Relaxed structures: MoReS3Se

Biaxial strain was applied to MoReS3Se in the (001) plane. Positive strain is tensile. Indices refer to the conventional cell of the ordered crystal (Pm). The atoms and the rest of the lattice relaxed, so that the only stress is the imposed one.

MoReS3Se (Pm), +1% biaxial strain in the (001) plane, relaxed in PBE+D3(BJ) (VASP):
{"group": "Pm", "cell": {"a": 5.542, "b": 3.167, "c": 12.227, "beta": 90.55}, "sites": [["Mo", "1a", 0.3167, 0, 0.2492], ["Mo", "1a", 0.6827, 0, 0.7507], ["Re", "1b", 0.1454, 0.5, 0.7503], ["Re", "1b", 0.8547, 0.5, 0.2494], ["S", "1a", 0.3293, 0, 0.6301], ["S", "1a", 0.6656, 0, 0.1267], ["S", "1a", 0.67, 0, 0.3712], ["S", "1b", 0.1656, 0.5, 0.1176], ["S", "1b", 0.1725, 0.5, 0.3814], ["S", "1b", 0.834, 0.5, 0.8815], ["Se", "1a", 0.3364, 0, 0.8887], ["Se", "1b", 0.8272, 0.5, 0.6033]]}

MoReS3Se (Pm), +2% biaxial strain in the (001) plane, relaxed in PBE+D3(BJ) (VASP):
{"group": "Pm", "cell": {"a": 5.596, "b": 3.198, "c": 12.155, "beta": 90.52}, "sites": [["Mo", "1a", 0.3184, 0, 0.249], ["Mo", "1a", 0.6835, 0, 0.7508], ["Re", "1b", 0.1441, 0.5, 0.7504], ["Re", "1b", 0.8532, 0.5, 0.2493], ["S", "1a", 0.329, 0, 0.6311], ["S", "1a", 0.6669, 0, 0.127], ["S", "1a", 0.6709, 0, 0.3706], ["S", "1b", 0.1658, 0.5, 0.1187], ["S", "1b", 0.1722, 0.5, 0.3801], ["S", "1b", 0.8336, 0.5, 0.8813], ["Se", "1a", 0.3357, 0, 0.8879], ["Se", "1b", 0.8268, 0.5, 0.6038]]}

MoReS3Se (Pm), +3% biaxial strain in the (001) plane, relaxed in PBE+D3(BJ) (VASP):
{"group": "Pm", "cell": {"a": 5.651, "b": 3.229, "c": 12.09, "beta": 90.51}, "sites": [["Mo", "1a", 0.3204, 0, 0.249], ["Mo", "1a", 0.6835, 0, 0.7509], ["Re", "1b", 0.1439, 0.5, 0.7504], ["Re", "1b", 0.8512, 0.5, 0.2493], ["S", "1a", 0.3286, 0, 0.6319], ["S", "1a", 0.6682, 0, 0.1274], ["S", "1a", 0.6719, 0, 0.3702], ["S", "1b", 0.1656, 0.5, 0.12], ["S", "1b", 0.1717, 0.5, 0.3787], ["S", "1b", 0.8334, 0.5, 0.8806], ["Se", "1a", 0.335, 0, 0.8871], ["Se", "1b", 0.8265, 0.5, 0.6045]]}

MoReS3Se (Pm), +3% biaxial strain in the (001) plane, other dimensions held, relaxed in PBE+D3(BJ) (VASP):
{"group": "Pm", "cell": {"a": 5.651, "b": 3.229, "c": 12.295, "beta": 90.57}, "sites": [["Mo", "1a", 0.3204, 0, 0.2489], ["Mo", "1a", 0.6842, 0, 0.751], ["Re", "1b", 0.1432, 0.5, 0.7507], ["Re", "1b", 0.8511, 0.5, 0.2491], ["S", "1a", 0.3284, 0, 0.6341], ["S", "1a", 0.6679, 0, 0.1292], ["S", "1a", 0.6723, 0, 0.3682], ["S", "1b", 0.1653, 0.5, 0.1218], ["S", "1b", 0.1716, 0.5, 0.3765], ["S", "1b", 0.8336, 0.5, 0.8789], ["Se", "1a", 0.3354, 0, 0.8852], ["Se", "1b", 0.8265, 0.5, 0.6064]]}
